Relaxed structures: TiSe2

In TiSe2, every Ti atom was replaced by Si, Zr or Mo. Each began in the structure of TiSe2, and the atoms and the lattice relaxed within its symmetry.

TiSe2 (P63mc), relaxed in r2SCAN+rVV10 (our DFT code):
{"group": "P6_3mc", "cell": {"a": 3.539, "c": 12.406}, "sites": [["Se", "2a", 0, 0, 0.1232], ["Se", "2b", "1/3", "2/3", 0.3774], ["Ti", "2b", "1/3", "2/3", 0]]}

TiSe2 (P63mc), relaxed in optB88-vdW (VASP):
{"group": "P6_3mc", "cell": {"a": 3.547, "c": 12.41}, "sites": [["Se", "2a", 0, 0, 0.125], ["Se", "2b", "1/3", "2/3", 0.3757], ["Ti", "2b", "1/3", "2/3", 0.9999]]}

TiSe2 (P63mc), relaxed in SCAN+rVV10 (VASP):
{"group": "P6_3mc", "cell": {"a": 3.541, "c": 12.422}, "sites": [["Se", "2a", 0, 0, 0.1229], ["Se", "2b", "1/3", "2/3", 0.3777], ["Ti", "2b", "1/3", "2/3", 0]]}

TiSe2 (P63mc), relaxed in LDA (CP2K):
{"group": "P6_3mc", "cell": {"a": 3.449, "c": 12.006}, "sites": [["Se", "2a", 0, 0, 0.1286], ["Se", "2b", "1/3", "2/3", 0.3722], ["Ti", "2b", "1/3", "2/3", 0.9998]]}

SiSe2 (P63mc), relaxed in r2SCAN+rVV10 (our DFT code):
{"group": "P6_3mc", "cell": {"a": 3.485, "c": 12.39}, "sites": [["Se", "2a", 0, 0, 0.115], ["Se", "2b", "1/3", "2/3", 0.3854], ["Si", "2b", "1/3", "2/3", 0.0002]]}

SiSe2 (P63mc), relaxed in rVV10 (our DFT code):
{"group": "P6_3mc", "cell": {"a": 3.549, "c": 12.274}, "sites": [["Se", "2a", 0, 0, 0.1185], ["Se", "2b", "1/3", "2/3", 0.382], ["Si", "2b", "1/3", "2/3", 0.0001]]}

SiSe2 (P63mc), relaxed in optB88-vdW (VASP):
{"group": "P6_3mc", "cell": {"a": 3.528, "c": 12.374}, "sites": [["Se", "2a", 0, 0, 0.1172], ["Se", "2b", "1/3", "2/3", 0.3832], ["Si", "2b", "1/3", "2/3", 0.0002]]}

SiSe2 (P63mc), relaxed in SCAN+rVV10 (VASP):
{"group": "P6_3mc", "cell": {"a": 3.481, "c": 12.48}, "sites": [["Se", "2a", 0, 0, 0.1139], ["Se", "2b", "1/3", "2/3", 0.3865], ["Si", "2b", "1/3", "2/3", 0.0002]]}

SiSe2 (P63mc), relaxed in LDA (CP2K):
{"group": "P6_3mc", "cell": {"a": 3.455, "c": 12.074}, "sites": [["Se", "2a", 0, 0, 0.1183], ["Se", "2b", "1/3", "2/3", 0.3821], ["Si", "2b", "1/3", "2/3", 0.0002]]}

ZrSe2 (P63mc), relaxed in r2SCAN+rVV10 (our DFT code):
{"group": "P6_3mc", "cell": {"a": 3.79, "c": 12.547}, "sites": [["Se", "2a", 0, 0, 0.1252], ["Se", "2b", "1/3", "2/3", 0.3753], ["Zr", "2b", "1/3", "2/3", 0.0001]]}

ZrSe2 (P63mc), relaxed in optB88-vdW (VASP):
{"group": "P6_3mc", "cell": {"a": 3.796, "c": 12.588}, "sites": [["Se", "2a", 0, 0, 0.1265], ["Se", "2b", "1/3", "2/3", 0.374], ["Zr", "2b", "1/3", "2/3", 0.0001]]}

ZrSe2 (P63mc), relaxed in SCAN+rVV10 (VASP):
{"group": "P6_3mc", "cell": {"a": 3.792, "c": 12.585}, "sites": [["Se", "2a", 0, 0, 0.1248], ["Se", "2b", "1/3", "2/3", 0.3758], ["Zr", "2b", "1/3", "2/3", 0]]}

ZrSe2 (P63mc), relaxed in LDA (CP2K):
{"group": "P6_3mc", "cell": {"a": 3.708, "c": 12.26}, "sites": [["Se", "2a", 0, 0, 0.1288], ["Se", "2b", "1/3", "2/3", 0.3719], ["Zr", "2b", "1/3", "2/3", 0]]}

MoSe2 (P63mc), unstable to distortion according to a learned potential, relaxed in r2SCAN+rVV10 (our DFT code):
{"group": "P6_3mc", "cell": {"a": 3.296, "c": 12.942}, "sites": [["Mo", "2b", "1/3", "2/3", 0.0003], ["Se", "2a", 0, 0, 0.1308], ["Se", "2b", "1/3", "2/3", 0.3696]]}

MoSe2 (P63mc), unstable to distortion according to a learned potential, relaxed in rVV10 (our DFT code):
{"group": "P6_3mc", "cell": {"a": 3.342, "c": 13.026}, "sites": [["Mo", "2b", "1/3", "2/3", 0.0003], ["Se", "2a", 0, 0, 0.1326], ["Se", "2b", "1/3", "2/3", 0.3677]]}

MoSe2 (P63mc), unstable to distortion according to a learned potential, relaxed in optB88-vdW (VASP):
{"group": "P6_3mc", "cell": {"a": 3.315, "c": 13.029}, "sites": [["Mo", "2b", "1/3", "2/3", 0.0003], ["Se", "2a", 0, 0, 0.1318], ["Se", "2b", "1/3", "2/3", 0.3686]]}

MoSe2 (P63mc), unstable to distortion according to a learned potential, relaxed in SCAN+rVV10 (VASP):
{"group": "P6_3mc", "cell": {"a": 3.274, "c": 13.042}, "sites": [["Mo", "2b", "1/3", "2/3", 0.0002], ["Se", "2a", 0, 0, 0.1305], ["Se", "2b", "1/3", "2/3", 0.3699]]}

MoSe2 (P63mc), unstable to distortion according to a learned potential, relaxed in LDA (CP2K):
{"group": "P6_3mc", "cell": {"a": 3.239, "c": 12.639}, "sites": [["Mo", "2b", "1/3", "2/3", 0.0003], ["Se", "2a", 0, 0, 0.1348], ["Se", "2b", "1/3", "2/3", 0.3655]]}

ZrSe2 (P63mc), held on the lattice of TiSe2, relaxed in r2SCAN+rVV10 (our DFT code):
{"group": "P6_3mc", "cell": {"a": 3.539, "c": 12.405}, "sites": [["Se", "2a", 0, 0, 0.1348], ["Se", "2b", "1/3", "2/3", 0.3659], ["Zr", "2b", "1/3", "2/3", 0.9999]]}

ZrSe2 (P63mc), held on the lattice of TiSe2, relaxed in rVV10 (our DFT code):
{"group": "P6_3mc", "cell": {"a": 3.578, "c": 12.354}, "sites": [["Se", "2a", 0, 0, 0.1374], ["Se", "2b", "1/3", "2/3", 0.3633], ["Zr", "2b", "1/3", "2/3", 0.9999]]}

ZrSe2 (P63mc), held on the lattice of TiSe2, relaxed in optB88-vdW (VASP):
{"group": "P6_3mc", "cell": {"a": 3.547, "c": 12.41}, "sites": [["Se", "2a", 0, 0, 0.1367], ["Se", "2b", "1/3", "2/3", 0.364], ["Zr", "2b", "1/3", "2/3", 0.9999]]}

ZrSe2 (P63mc), held on the lattice of TiSe2, relaxed in SCAN+rVV10 (VASP):
{"group": "P6_3mc", "cell": {"a": 3.541, "c": 12.418}, "sites": [["Se", "2a", 0, 0, 0.1347], ["Se", "2b", "1/3", "2/3", 0.366], ["Zr", "2b", "1/3", "2/3", 0.9999]]}

ZrSe2 (P63mc), held on the lattice of TiSe2, relaxed in LDA (CP2K):
{"group": "P6_3mc", "cell": {"a": 3.449, "c": 12.006}, "sites": [["Se", "2a", 0, 0, 0.1408], ["Se", "2b", "1/3", "2/3", 0.3601], ["Zr", "2b", "1/3", "2/3", 0.9997]]}
